Relaxed structures: Hf5CuSn3

In Hf5CuSn3, every Cu atom was replaced by Co or Ga. Each began in the structure of Hf5CuSn3, and the atoms and the lattice relaxed within its symmetry.

Hf5CuSn3 (P63/mcm), relaxed in PBE (CP2K):
{"group": "P6_3/mcm", "cell": {"a": 8.633, "c": 5.842}, "sites": [["Cu", "2b", 0, 0, 0], ["Hf", "4d", "1/3", "2/3", 0], ["Hf", "6g", 0, 0.2617, 0.25], ["Sn", "6g", 0, 0.3876, 0.75]]}

Hf5CoSn3 (P63/mcm), relaxed in PBEsol (GPAW):
{"group": "P6_3/mcm", "cell": {"a": 8.51, "c": 5.7}, "sites": [["Co", "2b", 0, 0, 0], ["Hf", "4d", "1/3", "2/3", 0], ["Hf", "6g", 0, 0.2477, 0.25], ["Sn", "6g", 0, 0.3973, 0.75]]}

Hf5CoSn3 (P63/mcm), relaxed in PBE (CP2K):
{"group": "P6_3/mcm", "cell": {"a": 8.661, "c": 5.778}, "sites": [["Co", "2b", 0, 0, 0], ["Hf", "4d", "1/3", "2/3", 0], ["Hf", "6g", 0, 0.244, 0.25], ["Sn", "6g", 0, 0.3991, 0.75]]}

Hf5GaSn3 (P63/mcm), relaxed in PBE (CP2K):
{"group": "P6_3/mcm", "cell": {"a": 8.691, "c": 5.849}, "sites": [["Ga", "2b", 0, 0, 0], ["Hf", "4d", "1/3", "2/3", 0], ["Hf", "6g", 0, 0.2652, 0.25], ["Sn", "6g", 0, 0.3899, 0.75]]}
